Relaxed structures: Hf2ZrCN2

Films of Hf2ZrCN2 with (110) faces were cut to different thicknesses. Each has the bulk's composition, and bare surfaces. The in-plane lattice was held at the bulk's, and all atoms relaxed.

The (110) surface of Hf2ZrCN2 (I4mm), 4.5 Å film, relaxed in PBEsol (VASP):
12
Lattice="7.2234 0 0 -1.4283 4.3122 0 0 0 15.2713" pbc="T T F"
C 1.431 2.867 6.44
N 4.348 1.44 6.483
N 0.015 0.005 6.567
Hf 2.184 0.723 6.584
Hf -0.698 2.161 6.586
Zr 3.596 3.584 6.57
Hf 0.016 0.005 8.685
Zr 4.31 1.428 8.701
N -0.699 2.161 8.705
Hf 1.47 2.88 8.688
C 2.145 0.711 8.831
N 3.634 3.596 8.788

The (110) surface of Hf2ZrCN2 (I4mm), 6.8 Å film, relaxed in PBEsol (VASP):
18
Lattice="7.2234 0 0 -1.4283 4.3122 0 0 0 17.5426" pbc="T T F"
N 4.355 1.442 6.442
C 1.43 2.866 6.442
N 0.015 0.005 6.504
Hf 2.166 0.717 6.587
Hf -0.703 2.16 6.643
Zr 3.61 3.588 6.611
Hf 0.023 0.008 8.771
C 2.144 0.71 8.771
Zr 4.304 1.426 8.771
N -0.709 2.158 8.771
Hf 1.474 2.881 8.771
N 3.646 3.6 8.771
Hf -0.703 2.16 10.899
Zr 3.61 3.588 10.931
N 0.015 0.005 11.039
Hf 2.166 0.717 10.956
N 4.355 1.442 11.101
C 1.43 2.866 11.101

The (110) surface of Hf2ZrCN2 (I4mm), 9.1 Å film, relaxed in PBEsol (VASP):
24
Lattice="7.2234 0 0 -1.4283 4.3122 0 0 0 19.8139" pbc="T T F"
C 1.43 2.866 6.427
N 0.003 0.001 6.549
N 4.362 1.445 6.484
Hf 2.163 0.717 6.586
Hf -0.7 2.161 6.638
Zr 3.606 3.587 6.597
C 2.143 0.71 8.725
N -0.712 2.157 8.716
N 3.653 3.603 8.699
Hf 0.034 0.011 8.827
Zr 4.296 1.423 8.83
Hf 1.473 2.881 8.806
Hf 2.187 0.725 11.008
Hf -0.68 2.167 10.987
Zr 3.582 3.579 10.984
N 0.002 0.001 11.098
N 4.368 1.447 11.115
C 1.428 2.866 11.089
Hf 0.014 0.005 13.176
Zr 4.32 1.431 13.217
Hf 1.449 2.873 13.227
N -0.711 2.157 13.265
N 3.647 3.601 13.33
C 2.144 0.71 13.387
